Relaxed structures: ZrTi5C6

In ZrTi5C6, one C atom in 24 (site 1 of 3) was replaced by B or N. All runs used one cell of 48 atoms, in which the atoms and the lattice relaxed.

ZrTi5C6 (P-3m1), relaxed in HSE06:
{"group": "P-3m1", "cell": {"a": 3.095, "c": 15.137}, "sites": [["C", "2c", 0, 0, 0.2557], ["C", "2d", "1/3", "2/3", 0.4186], ["C", "2d", "1/3", "2/3", 0.9069], ["Ti", "1b", 0, 0, 0.5], ["Ti", "2d", "1/3", "2/3", 0.174], ["Ti", "2d", "1/3", "2/3", 0.663], ["Zr", "1a", 0, 0, 0]]}

ZrTi5C6 (P-3m1), relaxed in HSEsol:
{"group": "P-3m1", "cell": {"a": 3.077, "c": 15.049}, "sites": [["C", "2c", 0, 0, 0.2558], ["C", "2d", "1/3", "2/3", 0.4186], ["C", "2d", "1/3", "2/3", 0.9067], ["Ti", "1b", 0, 0, 0.5], ["Ti", "2d", "1/3", "2/3", 0.1742], ["Ti", "2d", "1/3", "2/3", 0.6629], ["Zr", "1a", 0, 0, 0]]}

B substituting for C (site 1 of 3) in ZrTi5C6 (P-3m1), 1 in 24, relaxed in r2SCAN:
{"group": "P3m1", "cell": {"a": 6.234, "c": 15.229}, "sites": [["B", "1a", 0, 0, 0.9059], ["C", "1a", 0, 0, 0.4186], ["C", "1b", "1/3", "2/3", 0.0934], ["C", "1b", "1/3", "2/3", 0.5813], ["C", "1c", "2/3", "1/3", 0.2559], ["C", "1c", "2/3", "1/3", 0.7441], ["C", "3d", 0.0001, 0.5001, 0.4186], ["C", "3d", 0.0003, 0.5001, 0.9069], ["C", "3d", 0.1666, 0.3332, 0.2562], ["C", "3d", 0.1669, 0.3338, 0.7434], ["C", "3d", 0.3336, 0.1668, 0.581], ["C", "3d", 0.3342, 0.1671, 0.094], ["Ti", "1a", 0, 0, 0.1747], ["Ti", "1a", 0, 0, 0.663], ["Ti", "1b", "1/3", "2/3", 0.3372], ["Ti", "1b", "1/3", "2/3", 0.8262], ["Ti", "1c", "2/3", "1/3", 0.5], ["Ti", "3d", 0.0021, 0.501, 0.662], ["Ti", "3d", 0.1664, 0.3329, 0.4997], ["Ti", "3d", 0.3331, 0.1666, 0.3373], ["Ti", "3d", 0.3399, 0.17, 0.8239], ["Ti", "3d", 0.5008, 0.0016, 0.175], ["Zr", "1c", "2/3", "1/3", 0.9995], ["Zr", "3d", 0.1681, 0.3363, 0.002]]}

B substituting for C (site 1 of 3) in ZrTi5C6 (P-3m1), 1 in 24, relaxed in PBEsol:
{"group": "P3m1", "cell": {"a": 6.182, "c": 15.108}, "sites": [["B", "1a", 0, 0, 0.9056], ["C", "1a", 0, 0, 0.4186], ["C", "1b", "1/3", "2/3", 0.0938], ["C", "1b", "1/3", "2/3", 0.5812], ["C", "1c", "2/3", "1/3", 0.2561], ["C", "1c", "2/3", "1/3", 0.7439], ["C", "3d", 0.0001, 0.5, 0.4186], ["C", "3d", 0.0003, 0.5001, 0.9066], ["C", "3d", 0.1667, 0.3333, 0.2564], ["C", "3d", 0.1668, 0.3337, 0.7434], ["C", "3d", 0.3335, 0.1668, 0.581], ["C", "3d", 0.3341, 0.167, 0.0943], ["Ti", "1a", 0, 0, 0.1749], ["Ti", "1a", 0, 0, 0.6628], ["Ti", "1b", "1/3", "2/3", 0.3374], ["Ti", "1b", "1/3", "2/3", 0.8259], ["Ti", "1c", "2/3", "1/3", 0.5], ["Ti", "3d", 0.002, 0.501, 0.6618], ["Ti", "3d", 0.1665, 0.333, 0.4997], ["Ti", "3d", 0.3332, 0.1666, 0.3375], ["Ti", "3d", 0.3403, 0.1701, 0.8235], ["Ti", "3d", 0.5007, 0.0015, 0.1753], ["Zr", "1c", "2/3", "1/3", 0.9996], ["Zr", "3d", 0.1683, 0.3365, 0.0021]]}

B substituting for C (site 1 of 3) in ZrTi5C6 (P-3m1), 1 in 24, relaxed in r2SCAN+rVV10:
{"group": "P3m1", "cell": {"a": 6.223, "c": 15.204}, "sites": [["B", "1a", 0, 0, 0.9059], ["C", "1a", 0, 0, 0.4186], ["C", "1b", "1/3", "2/3", 0.0936], ["C", "1b", "1/3", "2/3", 0.5813], ["C", "1c", "2/3", "1/3", 0.256], ["C", "1c", "2/3", "1/3", 0.744], ["C", "3d", 0.0001, 0.5001, 0.4186], ["C", "3d", 0.0003, 0.5001, 0.9068], ["C", "3d", 0.1666, 0.3333, 0.2563], ["C", "3d", 0.1669, 0.3338, 0.7434], ["C", "3d", 0.3336, 0.1668, 0.581], ["C", "3d", 0.3342, 0.1671, 0.0941], ["Ti", "1a", 0, 0, 0.1747], ["Ti", "1a", 0, 0, 0.663], ["Ti", "1b", "1/3", "2/3", 0.3372], ["Ti", "1b", "1/3", "2/3", 0.8262], ["Ti", "1c", "2/3", "1/3", 0.5], ["Ti", "3d", 0.002, 0.501, 0.662], ["Ti", "3d", 0.1665, 0.3329, 0.4997], ["Ti", "3d", 0.3331, 0.1666, 0.3373], ["Ti", "3d", 0.3399, 0.17, 0.8239], ["Ti", "3d", 0.5008, 0.0015, 0.175], ["Zr", "1c", "2/3", "1/3", 0.9995], ["Zr", "3d", 0.1681, 0.3363, 0.002]]}

B substituting for C (site 1 of 3) in ZrTi5C6 (P-3m1), 1 in 24, relaxed in HSE06:
{"group": "P3m1", "cell": {"a": 6.202, "c": 15.152}, "sites": [["B", "1a", 0, 0, 0.9059], ["C", "1a", 0, 0, 0.4187], ["C", "1b", "1/3", "2/3", 0.0936], ["C", "1b", "1/3", "2/3", 0.5813], ["C", "1c", "2/3", "1/3", 0.256], ["C", "1c", "2/3", "1/3", 0.7442], ["C", "3d", 0.0002, 0.5001, 0.4186], ["C", "3d", 0.0003, 0.5002, 0.9068], ["C", "3d", 0.1666, 0.3332, 0.2563], ["C", "3d", 0.1669, 0.3338, 0.7433], ["C", "3d", 0.3336, 0.1668, 0.5809], ["C", "3d", 0.3343, 0.1671, 0.0942], ["Ti", "1a", 0, 0, 0.1746], ["Ti", "1a", 0, 0, 0.663], ["Ti", "1b", "1/3", "2/3", 0.3371], ["Ti", "1b", "1/3", "2/3", 0.8263], ["Ti", "1c", "2/3", "1/3", 0.5], ["Ti", "3d", 0.0022, 0.5011, 0.662], ["Ti", "3d", 0.1664, 0.3328, 0.4997], ["Ti", "3d", 0.3332, 0.1666, 0.3373], ["Ti", "3d", 0.3401, 0.17, 0.8239], ["Ti", "3d", 0.5008, 0.0015, 0.1749], ["Zr", "1c", "2/3", "1/3", 0.9995], ["Zr", "3d", 0.1682, 0.3363, 0.002]]}

B substituting for C (site 1 of 3) in ZrTi5C6 (P-3m1), 1 in 24, relaxed in HSEsol:
{"group": "P3m1", "cell": {"a": 6.165, "c": 15.062}, "sites": [["B", "1a", 0, 0, 0.9056], ["C", "1a", 0, 0, 0.4187], ["C", "1b", "1/3", "2/3", 0.0939], ["C", "1b", "1/3", "2/3", 0.5813], ["C", "1c", "2/3", "1/3", 0.2561], ["C", "1c", "2/3", "1/3", 0.744], ["C", "3d", 0.0001, 0.5001, 0.4186], ["C", "3d", 0.0003, 0.5001, 0.9065], ["C", "3d", 0.1666, 0.3332, 0.2564], ["C", "3d", 0.1669, 0.3337, 0.7432], ["C", "3d", 0.3336, 0.1668, 0.5809], ["C", "3d", 0.3342, 0.1671, 0.0944], ["Ti", "1a", 0, 0, 0.1748], ["Ti", "1a", 0, 0, 0.6629], ["Ti", "1b", "1/3", "2/3", 0.3372], ["Ti", "1b", "1/3", "2/3", 0.8261], ["Ti", "1c", "2/3", "1/3", 0.5], ["Ti", "3d", 0.0021, 0.5011, 0.6619], ["Ti", "3d", 0.1664, 0.3329, 0.4997], ["Ti", "3d", 0.3332, 0.1666, 0.3374], ["Ti", "3d", 0.3402, 0.1701, 0.8237], ["Ti", "3d", 0.5007, 0.0015, 0.1751], ["Zr", "1c", "2/3", "1/3", 0.9996], ["Zr", "3d", 0.1682, 0.3364, 0.002]]}

N substituting for C (site 1 of 3) in ZrTi5C6 (P-3m1), 1 in 24, relaxed in r2SCAN:
{"group": "P3m1", "cell": {"a": 6.22, "c": 15.183}, "sites": [["C", "1a", 0, 0, 0.4185], ["C", "1b", "1/3", "2/3", 0.0915], ["C", "1b", "1/3", "2/3", 0.582], ["C", "1c", "2/3", "1/3", 0.2551], ["C", "1c", "2/3", "1/3", 0.7457], ["C", "3d", 0.1661, 0.3322, 0.7452], ["C", "3d", 0.1668, 0.3337, 0.2553], ["C", "3d", 0.3324, 0.1662, 0.0923], ["C", "3d", 0.3337, 0.1668, 0.5818], ["C", "3d", 0.5, 0, 0.4185], ["C", "3d", 0.5, 0, 0.9072], ["N", "1a", 0, 0, 0.9082], ["Ti", "1a", 0, 0, 0.1742], ["Ti", "1a", 0, 0, 0.6628], ["Ti", "1b", "1/3", "2/3", 0.337], ["Ti", "1b", "1/3", "2/3", 0.8258], ["Ti", "1c", "2/3", "1/3", 0.4999], ["Ti", "3d", 0.0002, 0.5001, 0.1743], ["Ti", "3d", 0.1666, 0.3333, 0.4998], ["Ti", "3d", 0.3333, 0.1667, 0.3371], ["Ti", "3d", 0.3338, 0.1669, 0.8254], ["Ti", "3d", 0.5, 0, 0.6625], ["Zr", "1c", "2/3", "1/3", 0.0003], ["Zr", "3d", 0.1665, 0.333, 0.0003]]}

N substituting for C (site 1 of 3) in ZrTi5C6 (P-3m1), 1 in 24, relaxed in PBEsol:
{"group": "P3m1", "cell": {"a": 6.17, "c": 15.059}, "sites": [["C", "1a", 0, 0, 0.4185], ["C", "1b", "1/3", "2/3", 0.092], ["C", "1b", "1/3", "2/3", 0.5818], ["C", "1c", "2/3", "1/3", 0.2553], ["C", "1c", "2/3", "1/3", 0.7453], ["C", "3d", 0, 0.5, 0.9068], ["C", "3d", 0.1662, 0.3323, 0.7449], ["C", "3d", 0.1668, 0.3337, 0.2555], ["C", "3d", 0.3325, 0.1662, 0.0928], ["C", "3d", 0.3336, 0.1668, 0.5817], ["C", "3d", 0.5, 0, 0.4186], ["N", "1a", 0, 0, 0.9076], ["Ti", "1a", 0, 0, 0.1744], ["Ti", "1a", 0, 0, 0.6627], ["Ti", "1b", "1/3", "2/3", 0.3372], ["Ti", "1b", "1/3", "2/3", 0.8256], ["Ti", "1c", "2/3", "1/3", 0.4999], ["Ti", "3d", 0.0003, 0.5001, 0.1745], ["Ti", "3d", 0.1667, 0.3333, 0.4999], ["Ti", "3d", 0.3331, 0.1666, 0.8254], ["Ti", "3d", 0.3333, 0.1667, 0.3372], ["Ti", "3d", 0.5001, 0.0002, 0.6625], ["Zr", "1c", "2/3", "1/3", 0.0003], ["Zr", "3d", 0.1664, 0.3328, 0.0001]]}

N substituting for C (site 1 of 3) in ZrTi5C6 (P-3m1), 1 in 24, relaxed in r2SCAN+rVV10:
{"group": "P3m1", "cell": {"a": 6.209, "c": 15.158}, "sites": [["C", "1a", 0, 0, 0.4185], ["C", "1b", "1/3", "2/3", 0.0916], ["C", "1b", "1/3", "2/3", 0.582], ["C", "1c", "2/3", "1/3", 0.2551], ["C", "1c", "2/3", "1/3", 0.7456], ["C", "3d", 0.1661, 0.3322, 0.7451], ["C", "3d", 0.1668, 0.3337, 0.2553], ["C", "3d", 0.3324, 0.1662, 0.0924], ["C", "3d", 0.3336, 0.1668, 0.5818], ["C", "3d", 0.5, 0, 0.4185], ["C", "3d", 0.5, 0, 0.9071], ["N", "1a", 0, 0, 0.908], ["Ti", "1a", 0, 0, 0.1742], ["Ti", "1a", 0, 0, 0.6628], ["Ti", "1b", "1/3", "2/3", 0.337], ["Ti", "1b", "1/3", "2/3", 0.8258], ["Ti", "1c", "2/3", "1/3", 0.4999], ["Ti", "3d", 0.0002, 0.5001, 0.1743], ["Ti", "3d", 0.1666, 0.3333, 0.4998], ["Ti", "3d", 0.3333, 0.1667, 0.3371], ["Ti", "3d", 0.3337, 0.1668, 0.8254], ["Ti", "3d", 0.5, 0, 0.6625], ["Zr", "1c", "2/3", "1/3", 0.0003], ["Zr", "3d", 0.1665, 0.333, 0.0003]]}

N substituting for C (site 1 of 3) in ZrTi5C6 (P-3m1), 1 in 24, relaxed in HSE06:
{"group": "P3m1", "cell": {"a": 6.187, "c": 15.106}, "sites": [["C", "1a", 0, 0, 0.4185], ["C", "1b", "1/3", "2/3", 0.0916], ["C", "1b", "1/3", "2/3", 0.5821], ["C", "1c", "2/3", "1/3", 0.2551], ["C", "1c", "2/3", "1/3", 0.7457], ["C", "3d", 0.1661, 0.3321, 0.7452], ["C", "3d", 0.1668, 0.3337, 0.2553], ["C", "3d", 0.3324, 0.1662, 0.0924], ["C", "3d", 0.3337, 0.1668, 0.5818], ["C", "3d", 0.5, 0, 0.4185], ["C", "3d", 0.5, 0, 0.907], ["N", "1a", 0, 0, 0.908], ["Ti", "1a", 0, 0, 0.1741], ["Ti", "1a", 0, 0, 0.6629], ["Ti", "1b", "1/3", "2/3", 0.3369], ["Ti", "1b", "1/3", "2/3", 0.8259], ["Ti", "1c", "2/3", "1/3", 0.4998], ["Ti", "3d", 0, 0.5, 0.6625], ["Ti", "3d", 0.0001, 0.5, 0.1743], ["Ti", "3d", 0.1666, 0.3332, 0.4997], ["Ti", "3d", 0.3333, 0.1667, 0.337], ["Ti", "3d", 0.3338, 0.1669, 0.8255], ["Zr", "1c", "2/3", "1/3", 0.0002], ["Zr", "3d", 0.1666, 0.3331, 0.0004]]}

N substituting for C (site 1 of 3) in ZrTi5C6 (P-3m1), 1 in 24, relaxed in HSEsol:
{"group": "P3m1", "cell": {"a": 6.15, "c": 15.018}, "sites": [["C", "1a", 0, 0, 0.4186], ["C", "1b", "1/3", "2/3", 0.0919], ["C", "1b", "1/3", "2/3", 0.582], ["C", "1c", "2/3", "1/3", 0.2552], ["C", "1c", "2/3", "1/3", 0.7455], ["C", "3d", 0.1661, 0.3321, 0.745], ["C", "3d", 0.1668, 0.3337, 0.2554], ["C", "3d", 0.3324, 0.1662, 0.0927], ["C", "3d", 0.3337, 0.1668, 0.5818], ["C", "3d", 0.5, 0, 0.4186], ["C", "3d", 0.5, 0, 0.9068], ["N", "1a", 0, 0, 0.9077], ["Ti", "1a", 0, 0, 0.1743], ["Ti", "1a", 0, 0, 0.6628], ["Ti", "1b", "1/3", "2/3", 0.337], ["Ti", "1b", "1/3", "2/3", 0.8258], ["Ti", "1c", "2/3", "1/3", 0.4998], ["Ti", "3d", 0.0001, 0.5001, 0.1744], ["Ti", "3d", 0.1666, 0.3332, 0.4998], ["Ti", "3d", 0.3333, 0.1667, 0.3371], ["Ti", "3d", 0.3335, 0.1667, 0.8254], ["Ti", "3d", 0.5, 0.0001, 0.6625], ["Zr", "1c", "2/3", "1/3", 0.0002], ["Zr", "3d", 0.1665, 0.333, 0.0003]]}
